Relaxed structures: Hf2STe3

In Hf2STe3, one Te atom in 12 (site 2 of 3) was replaced by P, As or Sb. All runs used one cell of 24 atoms, in which the atoms and the lattice relaxed.

Hf2STe3 (Pm), relaxed in r2SCAN+D3(BJ) (our DFT code):
{"group": "Pm", "cell": {"a": 6.705, "b": 3.881, "c": 6.72, "beta": 90.87}, "sites": [["Hf", "1a", 0.9891, 0, 0.342], ["Hf", "1b", 0.9807, 0.5, 0.8233], ["S", "1a", 0.7929, 0, 0.6632], ["Te", "1a", 0.2492, 0, 0.0038], ["Te", "1b", 0.2622, 0.5, 0.5043], ["Te", "1b", 0.7259, 0.5, 0.1634]]}

Hf2STe3 (Pm), relaxed in rVV10 (our DFT code):
{"group": "Pm", "cell": {"a": 6.689, "b": 3.918, "c": 6.784, "beta": 90.9}, "sites": [["Hf", "1a", 0.9895, 0, 0.3425], ["Hf", "1b", 0.9785, 0.5, 0.8225], ["S", "1a", 0.7884, 0, 0.6627], ["Te", "1a", 0.2537, 0, 0.0033], ["Te", "1b", 0.2688, 0.5, 0.5054], ["Te", "1b", 0.721, 0.5, 0.1637]]}

Hf2STe3 (Pm), relaxed in BEEF-vdW (VASP):
{"group": "Pm", "cell": {"a": 6.752, "b": 3.901, "c": 7.058, "beta": 90.77}, "sites": [["Hf", "1a", 0.6581, 0, 0.0125], ["Hf", "1b", 0.1765, 0.5, 0.0177], ["S", "1a", 0.3354, 0, 0.1966], ["Te", "1a", 0.9951, 0, 0.7588], ["Te", "1b", 0.4976, 0.5, 0.7482], ["Te", "1b", 0.8372, 0.5, 0.2662]]}

Hf2STe3 (Pm), relaxed in HSE06+D3(BJ) (our DFT code):
{"group": "Pm", "cell": {"a": 6.381, "b": 3.818, "c": 6.609, "beta": 91.0}, "sites": [["Hf", "1a", 0.9916, 0, 0.3418], ["Hf", "1b", 0.978, 0.5, 0.8229], ["S", "1a", 0.7764, 0, 0.6613], ["Te", "1a", 0.2625, 0, 0.0023], ["Te", "1b", 0.2785, 0.5, 0.5074], ["Te", "1b", 0.713, 0.5, 0.1643]]}

P substituting for Te (site 2 of 3) in Hf2STe3 (Pm), 1 in 12, relaxed in r2SCAN+D3(BJ) (our DFT code):
24
Lattice="-6.5573 0 6.5655 6.7726 0 6.7714 -6.6649 7.6734 -0.103" pbc="T T T"
S -1.34 3.799 2.234
S -1.381 0 2.289
Te -4.814 1.925 3.208
Te -4.814 5.768 3.186
Hf -6.668 3.857 4.265
Hf 0.017 0 4.381
Hf -0.003 3.816 4.368
Te -8.425 5.774 5.492
Te -1.76 1.899 5.595
Te -1.772 5.723 5.552
P -5.22 0 6.524
Te -4.873 3.829 6.533
Te 1.792 3.844 6.636
Te 1.791 0 6.665
Hf -6.598 1.798 7.656
Hf -6.687 5.748 7.781
Hf 0.067 5.876 7.759
Hf -0.022 1.925 7.884
S -1.232 3.874 8.902
S -1.232 0 8.964
Te -4.706 1.905 9.854
Te -4.707 5.748 9.876
Hf 0.183 0 11.187
Te -1.664 1.95 12.22

P substituting for Te (site 2 of 3) in Hf2STe3 (Pm), 1 in 12, relaxed in rVV10 (our DFT code):
24
Lattice="-6.5397 0 6.6257 6.7711 0 6.8501 -6.6554 7.7638 -0.1122" pbc="T T T"
S -1.398 0 2.314
S -1.36 3.839 2.258
Te -4.766 1.95 3.224
Te -4.764 5.836 3.209
Hf -6.653 3.905 4.298
Hf 0.025 0 4.422
Hf 0.002 3.859 4.41
Te -8.44 5.845 5.541
Te -1.788 5.792 5.609
Te -1.785 1.919 5.653
P -5.177 0 6.584
Te -4.835 3.876 6.596
Te 1.816 0 6.741
Te 1.821 3.888 6.709
Hf -6.578 1.813 7.725
Hf 0.077 5.951 7.838
Hf -6.689 5.816 7.861
Hf -0.033 1.948 7.973
S -1.245 3.924 8.996
S -1.247 0 9.067
Te -4.648 1.928 9.947
Te -4.65 5.813 9.962
Hf 0.211 0 11.304
Te -1.672 1.971 12.347

P substituting for Te (site 2 of 3) in Hf2STe3 (Pm), 1 in 12, relaxed in BEEF-vdW (VASP):
24
Lattice="-6.9607 0 6.6133 7.1655 0 6.797 -7.0631 7.7057 -0.0919" pbc="T T T"
S -1.34 3.821 2.241
S -1.386 0 2.3
Te -5.192 1.929 3.248
Te -5.194 5.788 3.224
Hf -7.083 3.867 4.302
Hf 0.006 0 4.405
Hf -0.02 3.839 4.394
Te -8.859 5.794 5.538
Te -1.796 1.912 5.63
Te -1.829 5.746 5.589
P -5.619 0 6.566
Te -5.238 3.839 6.573
Te 1.826 0 6.693
Te 1.825 3.867 6.665
Hf -7.003 1.804 7.702
Hf -7.083 5.773 7.833
Hf 0.06 5.902 7.794
Hf -0.02 1.933 7.925
S -1.238 3.885 8.946
S -1.238 0 9.004
Te -5.092 1.917 9.929
Te -5.09 5.777 9.953
Hf 0.156 0 11.257
Te -1.727 1.96 12.294

P substituting for Te (site 2 of 3) in Hf2STe3 (Pm), 1 in 12, relaxed in HSE06+D3(BJ) (our DFT code):
24
Lattice="-6.2413 0 6.4478 6.4518 0 6.6556 -6.3465 7.5458 -0.1039" pbc="T T T"
S -1.411 0 2.246
S -1.378 3.723 2.197
Te -4.486 1.902 3.131
Te -4.479 5.675 3.119
Hf -6.339 3.803 4.191
Hf 0.027 0 4.306
Hf 0.008 3.743 4.295
Te -1.759 5.633 5.45
Te -8.12 5.688 5.39
Te -1.774 1.858 5.494
P -4.851 0 6.413
Te -4.556 3.772 6.428
Te 1.79 3.774 6.532
Te 1.786 0 6.563
Hf -6.281 1.77 7.523
Hf -6.387 5.65 7.643
Hf 0.066 5.776 7.627
Hf -0.04 1.896 7.747
S -1.273 3.823 8.749
S -1.274 0 8.821
Te -4.374 1.871 9.671
Te -4.381 5.644 9.683
Hf 0.202 0 10.982
Te -1.654 1.913 12.001

As substituting for Te (site 2 of 3) in Hf2STe3 (Pm), 1 in 12, relaxed in r2SCAN+D3(BJ) (our DFT code):
24
Lattice="-6.5584 0 6.5779 6.7599 0 6.7707 -6.6591 7.6858 -0.0964" pbc="T T T"
S -1.349 3.809 2.236
S -1.381 0 2.282
Te -4.82 1.932 3.216
Te -4.82 5.777 3.202
Hf -6.67 3.864 4.277
Hf 0.004 0 4.387
Hf -0.011 3.821 4.374
Te -8.428 5.782 5.501
Te -1.769 1.904 5.597
Te -1.773 5.738 5.558
As -5.092 0 6.537
Te -4.878 3.837 6.548
Te 1.781 3.848 6.645
Te 1.777 0 6.671
Hf -6.616 1.824 7.686
Hf -6.691 5.758 7.79
Hf 0.043 5.862 7.782
Hf -0.032 1.928 7.887
S -1.248 3.877 8.91
S -1.247 0 8.966
Te -4.719 1.909 9.876
Te -4.719 5.754 9.89
Hf 0.158 0 11.168
Te -1.673 1.948 12.232

As substituting for Te (site 2 of 3) in Hf2STe3 (Pm), 1 in 12, relaxed in rVV10 (our DFT code):
24
Lattice="-6.5432 0 6.6385 6.7606 0 6.8495 -6.6519 7.7764 -0.1055" pbc="T T T"
S -1.399 0 2.306
S -1.37 3.849 2.261
Te -4.775 1.956 3.234
Te -4.773 5.845 3.224
Hf -6.658 3.914 4.311
Hf 0.012 0 4.43
Hf -0.006 3.863 4.416
Te -8.445 5.854 5.55
Te -1.791 5.807 5.615
Te -1.793 1.923 5.655
As -5.035 0 6.598
Te -4.843 3.884 6.612
Te 1.804 0 6.746
Te 1.809 3.892 6.717
Hf -6.605 1.843 7.758
Hf -6.693 5.825 7.87
Hf 0.047 5.933 7.864
Hf -0.041 1.951 7.976
S -1.261 3.927 9.005
S -1.263 0 9.068
Te -4.664 1.932 9.968
Te -4.666 5.82 9.978
Hf 0.18 0 11.283
Te -1.682 1.97 12.359

As substituting for Te (site 2 of 3) in Hf2STe3 (Pm), 1 in 12, relaxed in BEEF-vdW (VASP):
24
Lattice="-6.9571 0 6.6245 7.1449 0 6.7929 -7.051 7.7156 -0.0842" pbc="T T T"
S -1.351 3.827 2.241
S -1.388 0 2.291
Te -5.196 5.797 3.239
Te -5.193 1.936 3.258
Hf -7.082 3.875 4.314
Hf -0.011 0 4.411
Hf -0.031 3.84 4.398
Te -8.861 5.8 5.546
Te -1.81 1.915 5.63
Te -1.832 5.759 5.591
As -5.455 0 6.579
Te -5.239 3.846 6.587
Te 1.809 0 6.697
Te 1.812 3.869 6.671
Hf -7.02 1.83 7.73
Hf -7.084 5.78 7.841
Hf 0.031 5.886 7.815
Hf -0.033 1.935 7.925
S -1.257 3.888 8.95
S -1.255 0 9.006
Te -5.102 1.919 9.947
Te -5.099 5.78 9.966
Hf 0.129 0 11.235
Te -1.738 1.957 12.3

As substituting for Te (site 2 of 3) in Hf2STe3 (Pm), 1 in 12, relaxed in HSE06+D3(BJ) (our DFT code):
24
Lattice="-6.2467 0 6.4604 6.4423 0 6.6535 -6.3445 7.554 -0.0965" pbc="T T T"
S -1.413 0 2.242
S -1.388 3.732 2.2
Te -4.495 1.904 3.142
Te -4.488 5.68 3.134
Hf -6.344 3.807 4.203
Hf 0.017 0 4.313
Hf 0.001 3.747 4.3
Te -8.125 5.693 5.399
Te -1.78 1.861 5.495
Te -1.765 5.642 5.455
As -4.733 0 6.426
Te -4.564 3.776 6.443
Te 1.78 3.778 6.54
Te 1.775 0 6.567
Hf -6.307 1.795 7.552
Hf 0.037 5.759 7.649
Hf -0.048 1.897 7.749
Hf -6.392 5.657 7.652
S -1.291 0 8.819
S -1.29 3.822 8.757
Te -4.39 1.874 9.691
Te -4.398 5.65 9.699
Hf 0.171 0 10.963
Te -1.667 1.912 12.012

Sb substituting for Te (site 2 of 3) in Hf2STe3 (Pm), 1 in 12, relaxed in r2SCAN+D3(BJ) (our DFT code):
24
Lattice="-6.6445 0 6.6253 6.7696 0 6.7442 -6.7071 7.6993 -0.0595" pbc="T T T"
S -1.38 3.837 2.241
S -1.398 0 2.267
Te -4.903 5.788 3.247
Te -4.901 1.933 3.274
Hf -6.746 3.874 4.325
Hf -0.031 0 4.404
Hf -0.039 3.825 4.384
Te -8.505 5.788 5.534
Te -1.798 1.911 5.593
Te -1.808 5.756 5.563
Sb -4.894 0 6.602
Te -4.965 3.834 6.606
Te 1.744 0 6.682
Te 1.742 3.865 6.666
Hf -6.772 1.883 7.773
Hf -6.772 5.77 7.826
Hf -0.065 5.816 7.833
Hf -0.064 1.93 7.886
S -1.312 0 8.947
S -1.317 3.863 8.926
Te -4.84 1.911 9.932
Te -4.838 5.766 9.959
Hf 0.037 0 11.122
Te -1.745 1.944 12.247

Sb substituting for Te (site 2 of 3) in Hf2STe3 (Pm), 1 in 12, relaxed in rVV10 (our DFT code):
24
Lattice="-6.6288 0 6.6858 6.7677 0 6.82 -6.6982 7.7874 -0.0671" pbc="T T T"
S -1.418 0 2.292
S -1.402 3.879 2.266
Te -4.853 1.955 3.295
Te -4.852 5.853 3.267
Hf -0.021 0 4.445
Hf -6.731 3.921 4.357
Hf -0.032 3.866 4.424
Te -1.819 1.93 5.65
Te -1.83 5.82 5.618
Te -8.517 5.857 5.583
Sb -4.849 0 6.666
Te -4.927 3.879 6.67
Te 1.771 3.908 6.737
Te 1.775 0 6.754
Hf -6.768 1.906 7.848
Hf -6.766 5.836 7.905
Hf -0.07 5.882 7.915
Hf -0.068 1.951 7.973
S -1.329 0 9.045
S -1.333 3.908 9.019
Te -4.783 1.934 10.02
Te -4.783 5.833 10.048
Hf 0.049 0 11.232
Te -1.76 1.967 12.371

Sb substituting for Te (site 2 of 3) in Hf2STe3 (Pm), 1 in 12, relaxed in BEEF-vdW (VASP):
24
Lattice="-7.0229 0 6.6715 7.1265 0 6.7624 -7.0747 7.7351 -0.0455" pbc="T T T"
S -1.383 3.855 2.242
S -1.407 0 2.27
Te -5.254 1.939 3.321
Te -5.258 5.817 3.285
Hf -0.052 0 4.428
Hf -0.059 3.843 4.406
Hf -7.133 3.892 4.36
Te -1.844 1.924 5.624
Te -8.919 5.811 5.579
Te -1.865 5.78 5.592
Sb -5.222 0 6.643
Te -5.309 3.846 6.647
Te 1.768 0 6.708
Te 1.765 3.889 6.692
Hf -7.157 1.89 7.819
Hf -0.07 1.939 7.923
Hf -7.145 5.796 7.878
Hf -0.082 5.845 7.864
S -1.324 0 8.984
S -1.331 3.88 8.959
Te -5.207 1.918 10.001
Te -5.202 5.796 10.038
Hf -0.002 0 11.181
Te -1.813 1.955 12.309

Sb substituting for Te (site 2 of 3) in Hf2STe3 (Pm), 1 in 12, relaxed in HSE06+D3(BJ) (our DFT code):
24
Lattice="-6.3136 0 6.5015 6.4457 0 6.6315 -6.3797 7.5623 -0.065" pbc="T T T"
S -1.434 0 2.236
S -1.418 3.765 2.21
Te -4.555 1.901 3.193
Te -4.552 5.685 3.168
Hf -6.398 3.811 4.242
Hf -0.007 0 4.327
Hf -0.018 3.752 4.307
Te -8.175 5.694 5.427
Te -1.796 1.868 5.492
Te -1.798 5.651 5.458
Sb -4.557 0 6.488
Te -4.63 3.767 6.494
Te 1.754 0 6.576
Te 1.75 3.795 6.559
Hf -6.448 1.851 7.632
Hf -0.067 1.896 7.748
Hf -6.446 5.666 7.683
Hf -0.068 5.711 7.697
S -1.349 0 8.796
S -1.352 3.798 8.776
Te -4.486 1.878 9.735
Te -4.489 5.661 9.759
Hf 0.059 0 10.92
Te -1.732 1.911 12.024
